Crystal record: K4NCl (P-6m2)

K4NCl was derived from Na4NCl (P-6m2; itself made from Na2S by substitution) by replacing Na by K.

Method
VASP relaxed the cell in rev-vdW-DF2, with PBE PAW potentials (N, Cl, K_sv), a 520 eV cutoff, Gaussian smearing of 0.1 eV.

Computing times, on virtual CPUs of a shared server
Method | k-points | One run
rev-vdW-DF2 (VASP) | 9×9×4 | 4 min on 2 CPUs
One run is the wall time to compute the 6-atom cell from scratch, at fixed geometry with those k-points, plus any analysis of its bands, orbitals and charges, which differs between methods.

The cell's proportions changed by 25% as it relaxed. A machine-learned potential finds that this structure, once disturbed, distorts and gains at least 123 meV per atom. The density of states is a broadened average over interpolated bands, and can be 20% or more from the value at the Fermi level itself. The orbitals' densities at the program's own Fermi level add up to more than the rev-vdW-DF2 density of states. Two such values in three are over 10% too low, and some by half.

Structure
The crystal is hexagonal, P-6m2 (No. 187), with a = 5.035 Å, c = 7.421 Å. Its sites are N 1a (0, 0, 0); K 1b (0, 0, 1/2), 1c (1/3, 2/3, 0), 2i (2/3, 1/3, 0.211); Cl 1d (1/3, 2/3, 1/2).

Properties
Property | rev-vdW-DF2
Formation energy (eV/atom) | −0.287
Volume per atom (Å³) | 27.16
Density of states at E_F (states/eV per atom) | 0.18

It has no band gap in rev-vdW-DF2, and the states at the Fermi level are mainly N p.